Relaxed structures: HfTi3C2N2

Films of HfTi3C2N2 with (110) faces were cut to different thicknesses. Each has the bulk's composition, and bare surfaces. The in-plane lattice was held at the bulk's, and all atoms relaxed.

HfTi3C2N2 (P4mm), relaxed in PBEsol:
{"group": "P4mm", "cell": {"a": 3.08, "c": 8.639}, "sites": [["C", "1a", 0, 0, 0.2439], ["C", "1b", 0.5, 0.5, 0.5105], ["Hf", "1b", 0.5, 0.5, 0.2501], ["N", "1a", 0, 0, 0.7526], ["N", "1b", 0.5, 0.5, 0.9911], ["Ti", "1a", 0, 0, 0.5077], ["Ti", "1a", 0, 0, 0.9963], ["Ti", "1b", 0.5, 0.5, 0.7478]]}

The (110) surface of HfTi3C2N2 (P4mm), 4.4 Å film, relaxed in r2SCAN:
16
Lattice="8.6946 0 0 0 4.3875 0 0 0 15.1779" pbc="T T F"
N 0.071 0 6.509
C 4.264 0 6.453
Hf 6.526 0 6.473
C 6.564 2.194 6.465
Ti 2.192 0 6.626
Ti 0.022 2.194 6.641
N 2.156 2.194 6.552
Ti 4.287 2.194 6.606
Ti 0.022 0 8.537
N 2.156 0 8.626
Ti 4.287 0 8.572
Ti 2.192 2.194 8.551
C 6.564 0 8.713
N 0.071 2.194 8.669
C 4.264 2.194 8.725
Hf 6.526 2.194 8.704

The (110) surface of HfTi3C2N2 (P4mm), 4.4 Å film, relaxed in PBEsol:
16
Lattice="8.6388 0 0 0 4.3557 0 0 0 15.1779" pbc="T T F"
N 0.071 0 6.506
C 4.239 0 6.458
Hf 6.488 0 6.48
N 2.145 2.178 6.547
C 6.515 2.178 6.467
Ti 2.172 0 6.631
Ti 0.029 2.178 6.645
Ti 4.258 2.178 6.611
Ti 0.029 0 8.533
Ti 2.172 2.178 8.547
N 2.145 0 8.631
Ti 4.258 0 8.567
C 6.515 0 8.711
N 0.071 2.178 8.672
C 4.239 2.178 8.72
Hf 6.488 2.178 8.698

The (110) surface of HfTi3C2N2 (P4mm), 6.5 Å film, relaxed in r2SCAN:
24
Lattice="8.6946 0 0 0 4.3875 0 0 0 17.3558" pbc="T T F"
C 6.587 2.194 6.378
N 0.086 0 6.534
C 4.253 0 6.453
Hf 6.536 0 6.45
N 2.148 2.194 6.562
Ti 4.258 2.194 6.605
Ti 2.182 0 6.693
Ti 0.042 2.194 6.673
N 2.153 0 8.678
Ti 4.343 0 8.678
C 6.546 0 8.678
Ti 8.664 0 8.678
N 0.058 2.194 8.678
Ti 2.217 2.194 8.678
C 4.282 2.194 8.678
Hf 6.496 2.194 8.678
Ti 2.182 0 10.663
Ti 0.042 2.194 10.683
N 0.086 0 10.822
N 2.148 2.194 10.794
Ti 4.258 2.194 10.75
C 4.253 0 10.902
Hf 6.536 0 10.905
C 6.587 2.194 10.978

The (110) surface of HfTi3C2N2 (P4mm), 6.5 Å film, relaxed in PBEsol:
24
Lattice="8.6388 0 0 0 4.3557 0 0 0 17.3558" pbc="T T F"
C 6.526 2.178 6.392
N 0.083 0 6.533
C 4.231 0 6.473
Hf 6.499 0 6.467
N 2.14 2.178 6.564
Ti 4.232 2.178 6.618
Ti 2.16 0 6.705
Ti 0.052 2.178 6.684
N 2.141 0 8.678
Ti 4.312 0 8.678
C 6.501 0 8.678
Ti 8.618 0 8.678
N 0.061 2.178 8.678
Ti 2.193 2.178 8.678
C 4.254 2.178 8.678
Hf 6.462 2.178 8.678
Ti 2.16 0 10.651
Ti 0.052 2.178 10.672
Ti 4.232 2.178 10.738
N 0.083 0 10.823
N 2.14 2.178 10.792
C 4.231 0 10.883
Hf 6.499 0 10.888
C 6.526 2.178 10.964

The (110) surface of HfTi3C2N2 (P4mm), 8.7 Å film, relaxed in r2SCAN:
32
Lattice="8.6946 0 0 0 4.3875 0 0 0 19.5337" pbc="T T F"
C 4.242 0 6.428
Hf 6.538 0 6.419
C 6.609 2.194 6.351
N 0.095 0 6.572
N 2.147 2.194 6.605
Ti 4.242 2.194 6.608
Ti 2.185 0 6.723
Ti 0.052 2.194 6.684
C 6.55 0 8.603
N 2.153 0 8.678
Ti 4.34 0 8.704
Ti 8.658 0 8.723
N 0.057 2.194 8.657
C 4.277 2.194 8.653
Hf 6.493 2.194 8.663
Ti 2.223 2.194 8.754
Ti 2.223 0 10.779
Ti 4.34 2.194 10.829
Ti 8.658 2.194 10.811
N 0.057 0 10.877
C 4.277 0 10.881
Hf 6.493 0 10.871
N 2.153 2.194 10.856
C 6.55 2.194 10.93
Ti 0.052 0 12.85
Ti 2.185 2.194 12.811
N 2.147 0 12.929
Ti 4.242 0 12.925
N 0.095 2.194 12.962
C 4.242 2.194 13.105
Hf 6.538 2.194 13.115
C 6.609 0 13.183

The (110) surface of HfTi3C2N2 (P4mm), 8.7 Å film, relaxed in PBEsol:
32
Lattice="8.6388 0 0 0 4.3557 0 0 0 19.5337" pbc="T T F"
Hf 6.5 0 6.441
C 6.549 2.178 6.37
C 4.22 0 6.453
N 0.092 0 6.58
N 2.137 2.178 6.616
Ti 4.218 2.178 6.629
Ti 2.164 0 6.74
Ti 0.059 2.178 6.701
C 6.504 0 8.612
N 2.141 0 8.686
Ti 4.308 0 8.709
Ti 8.611 0 8.733
N 0.06 2.178 8.666
C 4.25 2.178 8.665
Hf 6.457 2.178 8.671
Ti 2.201 2.178 8.762
Ti 2.201 0 10.772
N 2.141 2.178 10.848
Ti 4.308 2.178 10.824
Ti 8.611 2.178 10.801
N 0.06 0 10.868
C 4.25 0 10.868
Hf 6.457 0 10.862
C 6.504 2.178 10.922
Ti 0.059 0 12.832
Ti 2.164 2.178 12.794
N 2.137 0 12.918
Ti 4.218 0 12.905
N 0.092 2.178 12.954
C 4.22 2.178 13.08
Hf 6.5 2.178 13.093
C 6.549 0 13.164

The (110) surface of HfTi3C2N2 (P4mm), 10.9 Å film, relaxed in r2SCAN:
40
Lattice="8.6946 0 0 0 4.3875 0 0 0 21.7116" pbc="T T F"
C 6.61 2.194 6.343
C 4.239 0 6.439
Hf 6.542 0 6.404
N 0.103 0 6.568
N 2.146 2.194 6.62
Ti 4.233 2.194 6.609
Ti 2.178 0 6.731
Ti 0.068 2.194 6.683
C 6.555 0 8.58
C 4.272 2.194 8.642
Hf 6.496 2.194 8.648
N 2.152 0 8.705
Ti 4.33 0 8.718
Ti 8.673 0 8.706
N 0.059 2.194 8.679
Ti 2.214 2.194 8.774
N 0.062 0 10.856
Ti 2.201 0 10.856
C 4.273 0 10.856
Hf 6.515 0 10.856
N 2.144 2.194 10.856
Ti 4.318 2.194 10.856
C 6.567 2.194 10.856
Ti 8.685 2.194 10.856
Ti 2.214 2.194 12.938
N 2.152 0 13.006
Ti 4.33 0 12.994
Ti 8.673 0 13.006
N 0.059 2.194 13.033
C 6.555 0 13.132
C 4.272 2.194 13.07
Hf 6.496 2.194 13.064
Ti 2.178 0 14.981
Ti 0.068 2.194 15.028
N 0.103 0 15.143
N 2.146 2.194 15.092
Ti 4.233 2.194 15.102
C 4.239 0 15.272
Hf 6.542 0 15.308
C 6.61 2.194 15.369

The (110) surface of HfTi3C2N2 (P4mm), 10.9 Å film, relaxed in PBEsol:
40
Lattice="8.6388 0 0 0 4.3557 0 0 0 21.7116" pbc="T T F"
Hf 6.504 0 6.432
C 6.55 2.178 6.37
C 4.217 0 6.473
N 0.099 0 6.585
N 2.135 2.178 6.638
Ti 4.21 2.178 6.637
Ti 0.075 2.178 6.709
Ti 2.157 0 6.757
C 6.509 0 8.595
N 2.141 0 8.723
Ti 4.301 0 8.729
Ti 8.623 0 8.726
N 0.061 2.178 8.695
C 4.245 2.178 8.662
Hf 6.459 2.178 8.662
Ti 2.193 2.178 8.788
N 0.063 0 10.856
Ti 2.18 0 10.856
C 4.246 0 10.856
Hf 6.477 0 10.856
N 2.135 2.178 10.856
Ti 4.286 2.178 10.856
C 6.518 2.178 10.856
Ti 8.637 2.178 10.856
Ti 2.193 2.178 12.924
N 2.141 0 12.989
Ti 4.301 0 12.982
Ti 8.623 0 12.985
N 0.061 2.178 13.017
C 4.245 2.178 13.049
Hf 6.459 2.178 13.049
C 6.509 0 13.116
Ti 2.157 0 14.954
Ti 0.075 2.178 15.002
N 0.099 0 15.126
N 2.135 2.178 15.073
Ti 4.21 2.178 15.074
C 4.217 0 15.239
Hf 6.504 0 15.28
C 6.55 2.178 15.341
